Relaxed structures: ZrWN2

In ZrWN2, one N atom in 16 (next to 2 W and 3 Zr) was replaced by H or O. All runs used one cell of 32 atoms, in which the atoms and the lattice relaxed.

ZrWN2 (P-6m2), relaxed in HSE06:
{"group": "P-6m2", "cell": {"a": 3.632, "c": 4.399}, "sites": [["N", "1b", 0, 0, 0.5], ["N", "1e", "2/3", "1/3", 0], ["W", "1a", 0, 0, 0], ["Zr", "1f", "2/3", "1/3", 0.5]]}

ZrWN2 (P-6m2), relaxed in HISS:
{"group": "P-6m2", "cell": {"a": 3.62, "c": 4.398}, "sites": [["N", "1b", 0, 0, 0.5], ["N", "1c", "1/3", "2/3", 0], ["W", "1a", 0, 0, 0], ["Zr", "1d", "1/3", "2/3", 0.5]]}

H substituting for N (next to 2 W and 3 Zr) in ZrWN2 (P-6m2), 1 in 16, relaxed in r2SCAN:
{"group": "P3m1", "cell": {"a": 7.252, "c": 8.893}, "sites": [["H", "1a", 0, 0, 0.2741], ["N", "1a", 0, 0, 0.7209], ["N", "1c", "2/3", "1/3", 0.468], ["N", "1c", "2/3", "1/3", 0.9691], ["N", "3d", 0.0047, 0.5023, 0.7178], ["N", "3d", 0.0135, 0.5067, 0.2178], ["N", "3d", 0.1706, 0.3413, 0.9688], ["N", "3d", 0.1723, 0.3445, 0.4685], ["W", "1a", 0, 0, 0.4725], ["W", "1a", 0, 0, 0.9705], ["W", "3d", 0.5059, 0.0119, 0.9699], ["W", "3d", 0.5069, 0.0139, 0.467], ["Zr", "1c", "2/3", "1/3", 0.2179], ["Zr", "1c", "2/3", "1/3", 0.7189], ["Zr", "3d", 0.1556, 0.3111, 0.2182], ["Zr", "3d", 0.1651, 0.3302, 0.7191]]}

H substituting for N (next to 2 W and 3 Zr) in ZrWN2 (P-6m2), 1 in 16, relaxed in PBEsol:
{"group": "P3m1", "cell": {"a": 7.218, "c": 8.811}, "sites": [["H", "1a", 0, 0, 0.2715], ["N", "1a", 0, 0, 0.7203], ["N", "1c", "2/3", "1/3", 0.4675], ["N", "1c", "2/3", "1/3", 0.9693], ["N", "3d", 0.0022, 0.5011, 0.7184], ["N", "3d", 0.0127, 0.5063, 0.218], ["N", "3d", 0.1674, 0.3349, 0.9692], ["N", "3d", 0.1688, 0.3376, 0.4683], ["W", "1a", 0, 0, 0.4757], ["W", "1a", 0, 0, 0.9645], ["W", "3d", 0.5026, 0.0051, 0.9696], ["W", "3d", 0.5036, 0.0072, 0.4681], ["Zr", "1c", "2/3", "1/3", 0.2183], ["Zr", "1c", "2/3", "1/3", 0.719], ["Zr", "3d", 0.1563, 0.3127, 0.2185], ["Zr", "3d", 0.1664, 0.3328, 0.7189]]}

H substituting for N (next to 2 W and 3 Zr) in ZrWN2 (P-6m2), 1 in 16, relaxed in HSE06:
{"group": "P3m1", "cell": {"a": 7.218, "c": 8.843}, "sites": [["H", "1a", 0, 0, 0.2728], ["N", "1a", 0, 0, 0.7207], ["N", "1c", "2/3", "1/3", 0.4678], ["N", "1c", "2/3", "1/3", 0.9691], ["N", "3d", 0.0049, 0.5024, 0.7178], ["N", "3d", 0.0138, 0.5069, 0.2181], ["N", "3d", 0.1705, 0.3411, 0.9691], ["N", "3d", 0.1725, 0.3449, 0.4686], ["W", "1a", 0, 0, 0.4722], ["W", "1a", 0, 0, 0.9697], ["W", "3d", 0.5059, 0.0119, 0.9698], ["W", "3d", 0.5071, 0.0142, 0.4671], ["Zr", "1c", "2/3", "1/3", 0.2178], ["Zr", "1c", "2/3", "1/3", 0.7187], ["Zr", "3d", 0.1557, 0.3113, 0.2184], ["Zr", "3d", 0.1649, 0.3297, 0.7193]]}

H substituting for N (next to 2 W and 3 Zr) in ZrWN2 (P-6m2), 1 in 16, relaxed in HISS:
{"group": "P3m1", "cell": {"a": 7.205, "c": 8.823}, "sites": [["H", "1a", 0, 0, 0.273], ["N", "1a", 0, 0, 0.7211], ["N", "1c", "2/3", "1/3", 0.4679], ["N", "1c", "2/3", "1/3", 0.9688], ["N", "3d", 0.0058, 0.5029, 0.7178], ["N", "3d", 0.0134, 0.5067, 0.2181], ["N", "3d", 0.1727, 0.3454, 0.9688], ["N", "3d", 0.1745, 0.3489, 0.4689], ["W", "1a", 0, 0, 0.4709], ["W", "1a", 0, 0, 0.9719], ["W", "3d", 0.5074, 0.0148, 0.97], ["W", "3d", 0.5082, 0.0165, 0.4667], ["Zr", "1c", "2/3", "1/3", 0.2178], ["Zr", "1c", "2/3", "1/3", 0.7187], ["Zr", "3d", 0.1554, 0.3108, 0.2181], ["Zr", "3d", 0.1644, 0.3287, 0.7193]]}

O substituting for N (next to 2 W and 3 Zr) in ZrWN2 (P-6m2), 1 in 16, relaxed in r2SCAN:
{"group": "P-6m2", "cell": {"a": 7.308, "c": 8.842}, "sites": [["N", "1b", 0, 0, 0.5], ["N", "2i", "2/3", "1/3", 0.2494], ["N", "3j", 0.0033, 0.5017, 0], ["N", "3k", 0.5011, 0.0023, 0.5], ["N", "6n", 0.1651, 0.3302, 0.2494], ["O", "1a", 0, 0, 0], ["W", "2g", 0, 0, 0.264], ["W", "6n", 0.0035, 0.5017, 0.2499], ["Zr", "1e", "2/3", "1/3", 0], ["Zr", "1f", "2/3", "1/3", 0.5], ["Zr", "3j", 0.1678, 0.3356, 0], ["Zr", "3k", 0.1686, 0.3372, 0.5]]}

O substituting for N (next to 2 W and 3 Zr) in ZrWN2 (P-6m2), 1 in 16, relaxed in PBEsol:
{"group": "P-6m2", "cell": {"a": 7.276, "c": 8.759}, "sites": [["N", "1b", 0, 0, 0.5], ["N", "2i", "2/3", "1/3", 0.2495], ["N", "3j", 0.004, 0.502, 0], ["N", "3k", 0.5008, 0.0017, 0.5], ["N", "6n", 0.1658, 0.3316, 0.2496], ["O", "1a", 0, 0, 0], ["W", "2g", 0, 0, 0.2629], ["W", "6n", 0.0014, 0.5007, 0.2499], ["Zr", "1e", "2/3", "1/3", 0], ["Zr", "1f", "2/3", "1/3", 0.5], ["Zr", "3j", 0.167, 0.334, 0], ["Zr", "3k", 0.1683, 0.3366, 0.5]]}

O substituting for N (next to 2 W and 3 Zr) in ZrWN2 (P-6m2), 1 in 16, relaxed in HSE06:
{"group": "P-6m2", "cell": {"a": 7.267, "c": 8.803}, "sites": [["N", "1b", 0, 0, 0.5], ["N", "2i", "2/3", "1/3", 0.2494], ["N", "3j", 0.004, 0.502, 0], ["N", "3k", 0.501, 0.002, 0.5], ["N", "6n", 0.1655, 0.331, 0.2495], ["O", "1a", 0, 0, 0], ["W", "2g", 0, 0, 0.2625], ["W", "6n", 0.003, 0.5015, 0.25], ["Zr", "1e", "2/3", "1/3", 0], ["Zr", "1f", "2/3", "1/3", 0.5], ["Zr", "3j", 0.1675, 0.3351, 0], ["Zr", "3k", 0.1683, 0.3366, 0.5]]}

O substituting for N (next to 2 W and 3 Zr) in ZrWN2 (P-6m2), 1 in 16, relaxed in HISS:
{"group": "P-6m2", "cell": {"a": 7.241, "c": 8.811}, "sites": [["N", "1b", 0, 0, 0.5], ["N", "2i", "2/3", "1/3", 0.2494], ["N", "3j", 0.0027, 0.5013, 0], ["N", "3k", 0.5013, 0.0025, 0.5], ["N", "6n", 0.1649, 0.3298, 0.2494], ["O", "1a", 0, 0, 0], ["W", "2g", 0, 0, 0.2624], ["W", "6n", 0.0056, 0.5028, 0.2502], ["Zr", "1e", "2/3", "1/3", 0], ["Zr", "1f", "2/3", "1/3", 0.5], ["Zr", "3j", 0.1683, 0.3367, 0], ["Zr", "3k", 0.1685, 0.3371, 0.5]]}
